Computed properties of KLiRhF6 (P312)

The starting structure is a calculated one from the Alexandria database (agm005072029).

We optimised the atoms and lattice with plane-wave r2SCAN in our DFT code, keeping the symmetry. We then ran the hybrid HSE06 (Quantum ESPRESSO) on the result. For comparison we relaxed it with PBEsol (our DFT code).

Computing times, on virtual CPUs of a shared AMD EPYC server
Method | k-points | One run
r2SCAN (our DFT code) | 6×6×4 | 48 s on 1 CPU
r2SCAN (VASP) | 6×6×4 | not given
PBEsol (our DFT code) | 6×6×4 | 39 s on 1 CPU
r2SCAN+D3(BJ) (our DFT code) | 6×6×4 | 44 s on 1 CPU
HSE06 (Quantum ESPRESSO) | 3×3×3 | not given
One run is the wall time to compute the 9-atom cell from scratch, at fixed geometry with those k-points, plus any analysis of its bands, orbitals and charges, which differs between methods.

Bulk KLiRhF6 was computed with parallel spins. At its relaxed geometry under PBEsol, the lower of two antiparallel starts ends within 15 meV per magnetic atom, so the true order is left open. A review of the runs doubts the band gap from HSE06 (Quantum ESPRESSO), as the run may have ended in a false, metastable or unconverged electronic or spin state.

The crystal is trigonal, P312 (No. 149), with a = 5.195 Å, c = 5.829 Å. Its sites are Li 1d (1/3, 2/3, 1/2); F 6l (0.3697, 0.0187, 0.316); K 1a (0, 0, 0); Rh 1f (2/3, 1/3, 1/2). K has 6 F at 2.63 Å; Li has 6 F at 2.05 Å; Rh has 6 F at 1.92 Å.

Property | Method and value
Band gap (eV) | r2SCAN gives 0.38, HSE06 gives 0.00, PBEsol gives 0.00
Formation energy (eV/atom) | r2SCAN gives −2.417, PBEsol gives −2.206
Spin moment per atom (μB) | r2SCAN gives 0.11, HSE06 gives 0.11, PBEsol gives 0.11
Volume per atom (Å³) | r2SCAN gives 15.13, PBEsol gives 15.18
Bulk modulus (GPa) | PBEsol gives 28
Shear modulus (GPa) | PBEsol gives 12

In r2SCAN the valence edge is mainly Rh d and F p; the conduction edge is mainly Rh d and F p. The hybrid HISS in our DFT code has no result, as its electronic state failed the program's own checks. PBEsol+DMFT in the program w2dynamics has no result, as its self-consistent loop didn't settle.

At 0 K, PBEsol finds no imaginary vibration at the zone centre.